Relaxed structures: Ag2Al5

One point defect at a time was put into Ag2Al5: Al vacancy (site 2 of 3); N interstitial. The perfect cell has 28 atoms. Its lattice was held, and the atoms relaxed.

A neutral Al vacancy (site 2 of 3) in Ag2Al5 (R-3m), 28-atom cell, relaxed in PBEsol (VASP):
{"group": "R3m", "cell": {"a": 5.744, "c": 47.765}, "sites": [["Ag", "3a", 0, 0, 0.3602], ["Ag", "3a", 0, 0, 0.6418], ["Ag", "9b", 0.1667, 0.3334, 0.6918], ["Ag", "9b", 0.1672, 0.3344, 0.9755], ["Al", "3a", 0, 0, 0.0706], ["Al", "3a", 0, 0, 0.2134], ["Al", "3a", 0, 0, 0.4994], ["Al", "3a", 0, 0, 0.9295], ["Al", "9b", 0.0007, 0.5004, 0.7849], ["Al", "9b", 0.0009, 0.5005, 0.9292], ["Al", "9b", 0.0063, 0.5032, 0.4986], ["Al", "9b", 0.167, 0.3341, 0.548], ["Al", "9b", 0.1706, 0.3412, 0.4053]]}

A neutral N interstitial in Ag2Al5 (R-3m), 28-atom cell, relaxed in PBEsol (VASP):
{"group": "R3m", "cell": {"a": 5.744, "c": 47.765}, "sites": [["Ag", "3a", 0, 0, 0.3503], ["Ag", "3a", 0, 0, 0.6345], ["Ag", "9b", 0.0001, 0.5, 0.6344], ["Ag", "9b", 0.1668, 0.3336, 0.6839], ["Al", "3a", 0, 0, 0.0637], ["Al", "3a", 0, 0, 0.2092], ["Al", "3a", 0, 0, 0.4952], ["Al", "3a", 0, 0, 0.7837], ["Al", "3a", 0, 0, 0.9226], ["Al", "9b", 0.0148, 0.5074, 0.0631], ["Al", "9b", 0.167, 0.334, 0.2559], ["Al", "9b", 0.1671, 0.3342, 0.5422], ["Al", "9b", 0.1672, 0.3344, 0.1139], ["Al", "9b", 0.1693, 0.3386, 0.8287], ["N", "3a", 0, 0, 0.7449]]}
